Tetragonal AgInAuSn from first principles

AgInAuSn was derived from AgInPdSn (I-4m2; itself made from AgIn3 by substitution) by replacing Pd by Au.

We optimised the atoms and lattice with plane-wave r2SCAN in our DFT code, keeping the symmetry. For comparison we relaxed it with PBEsol (our DFT code).

Computing times, on virtual CPUs of a shared Intel Xeon (Granite Rapids) server
Method | k-points | One run
r2SCAN (our DFT code) | 11×11×11 | 3.9 min on 1 CPU
r2SCAN (GPAW) | 11×11×11 | not given
PBEsol (our DFT code) | 11×11×11 | 2.5 min on 1 CPU
TPSS (VASP) | 11×11×11 | not given
One run is the wall time to compute the 4-atom cell from scratch, at fixed geometry with those k-points, plus any analysis of its bands, orbitals and charges, which differs between methods.

A machine-learned potential finds that this structure, once disturbed, distorts and gains at least 89 meV per atom. The density of states is a broadened average over interpolated bands, and can be 20% or more from the value at the Fermi level itself. The Fermi velocity is from interpolated bands, which at times puts it 10 to 20% too low.

Tetragonal, I-4m2 (No. 119), with a = 4.452 Å, c = 8.488 Å
Au 2b (0, 0, 1/2)
Ag 2a (0, 0, 0)
In 2d (1/2, 0, 1/4)
Sn 2c (0, 1/2, 1/4)

At 0 K, PBEsol finds no imaginary vibration at the zone centre. In r2SCAN it is unstable against its elements.

Property | r2SCAN | PBEsol
Formation energy (eV/atom) | 0.050 | −0.011
Volume per atom (Å³) | 21.03 | 20.46
Density of states at E_F (states/eV per atom) | 0.39 | 0.41
Highest phonon at Γ (cm⁻¹) | n/a | 121
Mean Fermi velocity (10⁵ m/s) | 10.5 | 10.0

It has no band gap in r2SCAN. The machine-learned potential MACE-MPA-0 has no result, as it relaxes the parent to another structure.